Cs2PbZn2Se4 (C2/m)

Cs2PbZn2Se4 was modelled from Cs2PbZn2S4 (C2/m) by replacing S by Se.

Structure relaxed by PBEsol in our DFT code. Also run on that structure: the hybrid HSE06 (VASP). Relaxed separately: the machine-learned potential MACE-MPA-0+D3(BJ).

Computing times, on virtual CPUs of a shared AMD EPYC server
Method | k-points | One run
PBEsol (our DFT code) | 7×4×7 | 94 s on 1 CPU
r2SCAN (our DFT code) | 7×4×7 | 71 s on 1 CPU
TASK (VASP) | 7×4×7 | not given
M11 (VASP) | 4×2×4 | not given
HSE06 (VASP) | 4×2×4 | not given
MACE-MPA-0+D3(BJ) | n/a | under 1 s on 1 CPU
One run is the wall time to compute the 9-atom cell from scratch, at fixed geometry with those k-points, plus any analysis of its bands, orbitals and charges, which differs between methods.

Spin-orbit coupling is left out of the properties listed below, though the crystal holds Pb.

The crystal is monoclinic (C2/m). Its primitive cell in extended XYZ format, in Å:
9
Lattice="0 4.2094 0 -2.8177 0 7.8305 8.11 -2.1047 0.0001" pbc="T T T"
Se 2.889 0 1.204
Se 2.404 2.105 6.627
Se 6.978 0 1.875
Se -1.686 2.105 5.956
Zn 5.245 0 0.224
Zn 0.047 2.105 7.606
Cs 0.59 0 4.23
Cs 4.702 2.105 3.601
Pb 0 0 0

Pb has 6 Se at 3.04 to 3.13 Å.

Band gap (eV): PBEsol gives 1.33, HSE06 gives 2.09
Formation energy (eV/atom): PBEsol gives −0.855, MACE-MPA-0+D3(BJ) gives −0.886
Volume per atom (Å³): PBEsol gives 29.70, MACE-MPA-0+D3(BJ) gives 30.37
Mean static permittivity: PBEsol gives 16.6
Bulk modulus (GPa): PBEsol gives 27, MACE-MPA-0+D3(BJ) gives 28
Harmonic-mean electron mass (m_e): PBEsol gives 0.410

In PBEsol the gap is indirect; the valence edge is mainly Se p; the conduction edge is mainly Pb p and Zn s. M11 typically makes a semiconductor's gap 4.2 eV too wide. The hybrid M11 in the program VASP disagrees on the band gap, giving 6.66 eV.

At 0 K, PBEsol finds no imaginary vibration at the zone centre.